Relaxed structures: Hf4SSe5Te2

One point defect at a time was put into Hf4SSe5Te2: Te-on-Se antisite (site 2 of 5); Se-on-Te antisite (site 1 of 2); Hf vacancy (site 2 of 4). The perfect cell has 36 atoms. Its lattice was held, and the atoms relaxed.

Hf4SSe5Te2 (P3m1), relaxed in r2SCAN+D3(BJ) (VASP):
{"group": "P3m1", "cell": {"a": 3.778, "c": 25.297}, "sites": [["Hf", "1c", "2/3", "1/3", 0.2588], ["Hf", "1c", "2/3", "1/3", 0.4891], ["Hf", "1c", "2/3", "1/3", 0.7525], ["Hf", "1c", "2/3", "1/3", 0.9967], ["S", "1a", 0, 0, 0.4382], ["Se", "1a", 0, 0, 0.6915], ["Se", "1a", 0, 0, 0.9359], ["Se", "1b", "1/3", "2/3", 0.0577], ["Se", "1b", "1/3", "2/3", 0.3179], ["Se", "1b", "1/3", "2/3", 0.8133], ["Te", "1a", 0, 0, 0.1853], ["Te", "1b", "1/3", "2/3", 0.5632]]}

Hf4SSe5Te2 (P3m1), relaxed in rev-vdW-DF2 (VASP):
{"group": "P3m1", "cell": {"a": 3.761, "c": 25.183}, "sites": [["Hf", "1c", "2/3", "1/3", 0.0034], ["Hf", "1c", "2/3", "1/3", 0.2475], ["Hf", "1c", "2/3", "1/3", 0.5106], ["Hf", "1c", "2/3", "1/3", 0.7415], ["S", "1a", 0, 0, 0.5626], ["Se", "1a", 0, 0, 0.0658], ["Se", "1a", 0, 0, 0.3101], ["Se", "1b", "1/3", "2/3", 0.1852], ["Se", "1b", "1/3", "2/3", 0.681], ["Se", "1b", "1/3", "2/3", 0.9409], ["Te", "1a", 0, 0, 0.8167], ["Te", "1b", "1/3", "2/3", 0.4348]]}

A neutral Te-on-Se antisite (site 2 of 5) in Hf4SSe5Te2 (P3m1), 36-atom cell, relaxed in r2SCAN+D3(BJ) (VASP):
{"group": "P31m", "cell": {"a": 6.544, "c": 25.297}, "sites": [["Hf", "3c", 0, 0.3332, 0.5082], ["Hf", "3c", 0, "1/3", 0.2466], ["Hf", "3c", 0, 0.3334, 0.0046], ["Hf", "3c", 0, 0.3391, 0.7451], ["S", "3c", 0, 0.6659, 0.5591], ["Se", "1a", 0, 0, 0.1859], ["Se", "1a", 0, 0, 0.9438], ["Se", "2b", "1/3", "2/3", 0.1859], ["Se", "2b", "1/3", "2/3", 0.6852], ["Se", "2b", "1/3", "2/3", 0.9437], ["Se", "3c", 0, 0.6666, 0.0653], ["Se", "3c", 0, 0.6667, 0.3075], ["Te", "1a", 0, 0, 0.4341], ["Te", "1a", 0, 0, 0.6749], ["Te", "2b", "1/3", "2/3", 0.4341], ["Te", "3c", 0, 0.6697, 0.8181]]}

A neutral Te-on-Se antisite (site 2 of 5) in Hf4SSe5Te2 (P3m1), 36-atom cell, relaxed in rev-vdW-DF2 (VASP):
{"group": "P31m", "cell": {"a": 6.514, "c": 25.183}, "sites": [["Hf", "3c", 0, 0.661, 0.2549], ["Hf", "3c", 0, 0.6667, 0.9954], ["Hf", "3c", 0, 0.6667, 0.7531], ["Hf", "3c", 0, 0.6668, 0.492], ["S", "3c", 0, 0.3341, 0.4399], ["Se", "1a", 0, 0, 0.0579], ["Se", "1a", 0, 0, 0.8154], ["Se", "2b", "1/3", "2/3", 0.058], ["Se", "2b", "1/3", "2/3", 0.3164], ["Se", "2b", "1/3", "2/3", 0.8154], ["Se", "3c", 0, 0.3333, 0.6906], ["Se", "3c", 0, 0.3334, 0.9332], ["Te", "1a", 0, 0, 0.3264], ["Te", "1a", 0, 0, 0.5677], ["Te", "2b", "1/3", "2/3", 0.5677], ["Te", "3c", 0, 0.3305, 0.1801]]}

A neutral Se-on-Te antisite (site 1 of 2) in Hf4SSe5Te2 (P3m1), 36-atom cell, relaxed in r2SCAN+D3(BJ) (VASP):
{"group": "P31m", "cell": {"a": 6.544, "c": 25.297}, "sites": [["Hf", "3c", 0, 0.6666, 0.0024], ["Hf", "3c", 0, 0.6667, 0.2472], ["Hf", "3c", 0, 0.6667, 0.5116], ["Hf", "3c", 0, 0.6714, 0.7435], ["S", "1a", 0, 0, 0.5625], ["S", "2b", "1/3", "2/3", 0.5624], ["Se", "1a", 0, 0, 0.0633], ["Se", "1a", 0, 0, 0.3082], ["Se", "1a", 0, 0, 0.805], ["Se", "2b", "1/3", "2/3", 0.0632], ["Se", "2b", "1/3", "2/3", 0.3082], ["Se", "3c", 0, 0.3327, 0.9414], ["Se", "3c", 0, 0.3333, 0.1863], ["Se", "3c", 0, 0.3371, 0.6837], ["Te", "2b", "1/3", "2/3", 0.8165], ["Te", "3c", 0, 0.3333, 0.4374]]}

A neutral Se-on-Te antisite (site 1 of 2) in Hf4SSe5Te2 (P3m1), 36-atom cell, relaxed in rev-vdW-DF2 (VASP):
{"group": "P31m", "cell": {"a": 6.514, "c": 25.183}, "sites": [["Hf", "3c", 0, 0.3285, 0.2562], ["Hf", "3c", 0, 0.3333, 0.4887], ["Hf", "3c", 0, 0.3333, 0.7527], ["Hf", "3c", 0, 0.3335, 0.9976], ["S", "1a", 0, 0, 0.4367], ["S", "2b", "1/3", "2/3", 0.4368], ["Se", "1a", 0, 0, 0.1927], ["Se", "1a", 0, 0, 0.6901], ["Se", "1a", 0, 0, 0.9352], ["Se", "2b", "1/3", "2/3", 0.6901], ["Se", "2b", "1/3", "2/3", 0.9353], ["Se", "3c", 0, 0.6633, 0.3175], ["Se", "3c", 0, 0.6667, 0.815], ["Se", "3c", 0, 0.6674, 0.0602], ["Te", "2b", "1/3", "2/3", 0.1817], ["Te", "3c", 0, 0.6667, 0.5646]]}

A neutral Hf vacancy (site 2 of 4) in Hf4SSe5Te2 (P3m1), 36-atom cell, relaxed in r2SCAN+D3(BJ) (VASP):
{"group": "P31m", "cell": {"a": 6.544, "c": 25.297}, "sites": [["Hf", "1a", 0, 0, 0.0121], ["Hf", "1a", 0, 0, 0.2497], ["Hf", "1a", 0, 0, 0.5082], ["Hf", "2b", "1/3", "2/3", 0.0113], ["Hf", "2b", "1/3", "2/3", 0.2497], ["Hf", "2b", "1/3", "2/3", 0.5078], ["Hf", "2b", "1/3", "2/3", 0.7212], ["S", "3c", 0, 0.3339, 0.5577], ["Se", "3c", 0, 0.3334, 0.3104], ["Se", "3c", 0, 0.3344, 0.0722], ["Se", "3c", 0, 0.6667, 0.1891], ["Se", "3c", 0, 0.6683, 0.951], ["Se", "3c", 0, 0.6774, 0.6741], ["Te", "3c", 0, 0.4549, 0.815], ["Te", "3c", 0, 0.6671, 0.4332]]}

A neutral Hf vacancy (site 2 of 4) in Hf4SSe5Te2 (P3m1), 36-atom cell, relaxed in rev-vdW-DF2 (VASP):
{"group": "P31m", "cell": {"a": 6.514, "c": 25.183}, "sites": [["Hf", "1a", 0, 0, 0.4916], ["Hf", "1a", 0, 0, 0.7502], ["Hf", "1a", 0, 0, 0.9881], ["Hf", "2b", "1/3", "2/3", 0.2785], ["Hf", "2b", "1/3", "2/3", 0.4921], ["Hf", "2b", "1/3", "2/3", 0.7503], ["Hf", "2b", "1/3", "2/3", 0.989], ["S", "3c", 0, 0.6658, 0.441], ["Se", "3c", 0, 0.3173, 0.3264], ["Se", "3c", 0, 0.3316, 0.0507], ["Se", "3c", 0, 0.3333, 0.8123], ["Se", "3c", 0, 0.6656, 0.9265], ["Se", "3c", 0, 0.6666, 0.6879], ["Te", "3c", 0, 0.3328, 0.5682], ["Te", "3c", 0, 0.5481, 0.1842]]}
